Relaxed structures: Sr2RuNbO6

In Sr2RuNbO6, every Nb atom was replaced by Ta or Bi. Each began in the structure of Sr2RuNbO6, and the atoms and the lattice relaxed within its symmetry.

Sr2RuBiO6 (P4/mmm), held on the lattice of Sr2RuNbO6, spin-polarized, relaxed in PBEsol (VASP):
{"group": "P4/mmm", "cell": {"a": 3.984, "c": 7.878}, "sites": [["Bi", "1b", 0, 0, 0.5], ["O", "2e", 0, 0.5, 0.5], ["O", "2f", 0, 0.5, 0], ["O", "2g", 0, 0, 0.2426], ["Ru", "1a", 0, 0, 0], ["Sr", "2h", 0.5, 0.5, 0.2241]]}
